Relaxed structures: HfFePtAl

Films of HfFePtAl with (110) faces were cut to different thicknesses. Each has the bulk's composition, and bare surfaces. The in-plane lattice was held at the bulk's, and all atoms relaxed.

The (110) surface of HfFePtAl (F-43m), 4.4 Å film, spin-polarized, relaxed in r2SCAN:
8
Lattice="6.2379 0 0 0 4.4109 0 0 0 15.1871" pbc="T T F"
Hf 3.05 2.205 6.407
Fe 4.866 0 6.497
Al 0.004 2.205 6.547
Pt 1.437 0 6.64
Pt 4.556 2.205 8.547
Al 3.123 0 8.64
Fe 1.747 2.205 8.69
Hf 6.169 0 8.78

The (110) surface of HfFePtAl (F-43m), 4.4 Å film, spin-polarized, relaxed in PBEsol:
8
Lattice="6.194 0 0 0 4.3798 0 0 0 15.1871" pbc="T T F"
Hf 3.055 2.19 6.389
Pt 1.386 0 6.593
Al 6.162 2.19 6.568
Fe 4.883 0 6.733
Fe 1.786 2.19 8.454
Al 3.065 0 8.62
Pt 4.483 2.19 8.594
Hf 6.152 0 8.798

The (110) surface of HfFePtAl (F-43m), 6.6 Å film, spin-polarized, relaxed in r2SCAN:
12
Lattice="6.2379 0 0 0 4.4109 0 0 0 17.3743" pbc="T T F"
Fe 4.829 0 6.402
Hf 3.089 2.205 6.434
Al 0.031 2.205 6.485
Pt 1.512 0 6.587
Al 3.055 0 8.687
Hf 6.174 0 8.687
Fe 1.607 2.205 8.687
Pt 4.549 2.205 8.687
Pt 1.512 0 10.787
Al 0.031 2.205 10.889
Hf 3.089 2.205 10.941
Fe 4.829 0 10.972

The (110) surface of HfFePtAl (F-43m), 6.6 Å film, spin-polarized, relaxed in PBEsol (doubtful):
12
Lattice="6.194 0 0 0 4.3798 0 0 0 17.3743" pbc="T T F"
Hf 3.096 2.19 6.436
Al 0.002 2.19 6.476
Pt 1.494 0 6.587
Fe 4.742 0 6.589
Al 3.052 0 8.687
Hf 6.17 0 8.687
Fe 1.626 2.19 8.687
Pt 4.551 2.19 8.687
Pt 1.494 0 10.787
Fe 4.742 0 10.785
Al 0.002 2.19 10.899
Hf 3.096 2.19 10.939

The (110) surface of HfFePtAl (F-43m), 8.7 Å film, spin-polarized, relaxed in r2SCAN:
16
Lattice="6.2379 0 0 0 4.4109 0 0 0 19.5614" pbc="T T F"
Fe 4.83 0 6.416
Hf 3.095 2.205 6.412
Al 0.044 2.205 6.479
Pt 1.516 0 6.571
Al 3.075 0 8.646
Fe 1.573 2.205 8.636
Pt 4.615 2.205 8.647
Hf 6.204 0 8.7
Pt 1.496 0 10.915
Fe 4.692 0 10.925
Hf 3.085 2.205 10.861
Al 6.194 2.205 10.916
Pt 4.635 2.205 12.991
Al 3.163 0 13.083
Hf 6.214 0 13.149
Fe 1.712 2.205 13.146

The (110) surface of HfFePtAl (F-43m), 8.7 Å film, spin-polarized, relaxed in PBEsol:
16
Lattice="6.194 0 0 0 4.3798 0 0 0 19.5614" pbc="T T F"
Hf 3.09 2.19 6.425
Al 0.01 2.19 6.474
Pt 1.483 0 6.597
Fe 4.747 0 6.628
Al 3.069 0 8.628
Fe 1.587 2.19 8.636
Hf 6.182 0 8.725
Pt 4.609 2.19 8.663
Hf 3.085 2.19 10.836
Pt 1.512 0 10.898
Fe 4.684 0 10.925
Al 6.166 2.19 10.933
Fe 1.65 2.19 12.934
Pt 4.581 2.19 12.965
Al 3.107 0 13.087
Hf 6.187 0 13.137

The (110) surface of HfFePtAl (F-43m), 10.9 Å film, spin-polarized, relaxed in r2SCAN:
20
Lattice="6.2379 0 0 0 4.4109 0 0 0 21.7485" pbc="T T F"
Fe 4.845 0 6.378
Hf 3.101 2.205 6.402
Al 0.047 2.205 6.465
Pt 1.526 0 6.56
Al 3.083 0 8.636
Fe 1.579 2.205 8.626
Pt 4.609 2.205 8.636
Hf 6.203 0 8.686
Pt 1.549 0 10.874
Fe 4.652 0 10.874
Hf 3.104 2.205 10.874
Al 6.207 2.205 10.874
Al 3.083 0 13.112
Hf 6.203 0 13.063
Fe 1.579 2.205 13.123
Pt 4.609 2.205 13.112
Pt 1.526 0 15.188
Al 0.047 2.205 15.284
Hf 3.101 2.205 15.347
Fe 4.845 0 15.37

The (110) surface of HfFePtAl (F-43m), 10.9 Å film, spin-polarized, relaxed in PBEsol (doubtful):
20
Lattice="6.194 0 0 0 4.3798 0 0 0 21.7485" pbc="T T F"
Hf 3.1 2.19 6.422
Al 0.016 2.19 6.487
Pt 1.49 0 6.59
Fe 4.744 0 6.624
Al 3.071 0 8.626
Hf 6.182 0 8.711
Fe 1.587 2.19 8.668
Pt 4.593 2.19 8.674
Pt 1.571 0 10.874
Fe 4.634 0 10.874
Hf 3.092 2.19 10.874
Al 6.178 2.19 10.874
Hf 6.182 0 13.038
Al 3.071 0 13.123
Fe 1.587 2.19 13.081
Pt 4.593 2.19 13.075
Fe 4.744 0 15.124
Pt 1.49 0 15.158
Al 0.016 2.19 15.262
Hf 3.1 2.19 15.327
